Relaxed structures: HfMoN2

Biaxial strain was applied to HfMoN2 in the (11-20) plane. Positive strain is tensile. The atoms and the rest of the lattice relaxed, so that the only stress is the imposed one.

HfMoN2 (P-3m1), unstable to distortion according to a learned potential, relaxed in r2SCAN (VASP):
{"group": "P-3m1", "cell": {"a": 2.959, "c": 5.751}, "sites": [["Hf", "1b", 0, 0, 0.5], ["Mo", "1a", 0, 0, 0], ["N", "2d", "1/3", "2/3", 0.752]]}

HfMoN2 (P-3m1), -1.6% biaxial strain in the (11-20) plane, relaxed in r2SCAN (VASP):
{"group": "C2/m", "cell": {"a": 5.043, "b": 2.996, "c": 5.66, "beta": 90.0}, "sites": [["Hf", "2c", 0, 0, 0.5], ["Mo", "2a", 0, 0, 0], ["N", "4i", 0.1627, 0.5, 0.2482]]}

HfMoN2 (P-3m1), -1.6% biaxial strain in the (11-20) plane, relaxed in PBE (VASP):
{"group": "C2/m", "cell": {"a": 5.047, "b": 2.997, "c": 5.704, "beta": 90.0}, "sites": [["Hf", "2c", 0, 0, 0.5], ["Mo", "2a", 0, 0, 0], ["N", "4i", 0.1628, 0.5, 0.2448]]}

HfMoN2 (P-3m1), -0.8% biaxial strain in the (11-20) plane, relaxed in r2SCAN (VASP):
{"group": "C2/m", "cell": {"a": 5.084, "b": 2.977, "c": 5.706, "beta": 90.0}, "sites": [["Hf", "2c", 0, 0, 0.5], ["Mo", "2a", 0, 0, 0], ["N", "4i", 0.1648, 0.5, 0.2481]]}

HfMoN2 (P-3m1), -0.8% biaxial strain in the (11-20) plane, relaxed in PBE (VASP):
{"group": "C2/m", "cell": {"a": 5.088, "b": 2.978, "c": 5.75, "beta": 90.0}, "sites": [["Hf", "2c", 0, 0, 0.5], ["Mo", "2a", 0, 0, 0], ["N", "4i", 0.1648, 0.5, 0.2446]]}

HfMoN2 (P-3m1), +0.8% biaxial strain in the (11-20) plane, relaxed in r2SCAN (VASP):
{"group": "C2/m", "cell": {"a": 5.166, "b": 2.942, "c": 5.798, "beta": 90.0}, "sites": [["Hf", "2c", 0, 0, 0.5], ["Mo", "2a", 0, 0, 0], ["N", "4i", 0.1684, 0.5, 0.2478]]}

HfMoN2 (P-3m1), +0.8% biaxial strain in the (11-20) plane, relaxed in PBE (VASP):
{"group": "C2/m", "cell": {"a": 5.17, "b": 2.945, "c": 5.843, "beta": 90.0}, "sites": [["Hf", "2c", 0, 0, 0.5], ["Mo", "2a", 0, 0, 0], ["N", "4i", 0.1684, 0.5, 0.2441]]}

HfMoN2 (P-3m1), +1.6% biaxial strain in the (11-20) plane, relaxed in r2SCAN (VASP):
{"group": "C2/m", "cell": {"a": 5.207, "b": 2.926, "c": 5.844, "beta": 90.0}, "sites": [["Hf", "2c", 0, 0, 0.5], ["Mo", "2a", 0, 0, 0], ["N", "4i", 0.1701, 0.5, 0.2476]]}

HfMoN2 (P-3m1), +1.6% biaxial strain in the (11-20) plane, relaxed in PBE (VASP):
{"group": "C2/m", "cell": {"a": 5.211, "b": 2.93, "c": 5.889, "beta": 90.0}, "sites": [["Hf", "2c", 0, 0, 0.5], ["Mo", "2a", 0, 0, 0], ["N", "4i", 0.17, 0.5, 0.2438]]}

HfMoN2 (P-3m1), +1.6% biaxial strain in the (11-20) plane, other dimensions held, relaxed in r2SCAN (VASP):
{"group": "C2/m", "cell": {"a": 5.207, "b": 2.959, "c": 5.844, "beta": 90.0}, "sites": [["Hf", "2c", 0, 0, 0.5], ["Mo", "2a", 0, 0, 0], ["N", "4i", 0.1686, 0.5, 0.2484]]}

HfMoN2 (P-3m1), +1.6% biaxial strain in the (11-20) plane, other dimensions held, relaxed in PBE (VASP):
{"group": "C2/m", "cell": {"a": 5.211, "b": 2.961, "c": 5.889, "beta": 90.0}, "sites": [["Hf", "2c", 0, 0, 0.5], ["Mo", "2a", 0, 0, 0], ["N", "4i", 0.1686, 0.5, 0.2442]]}
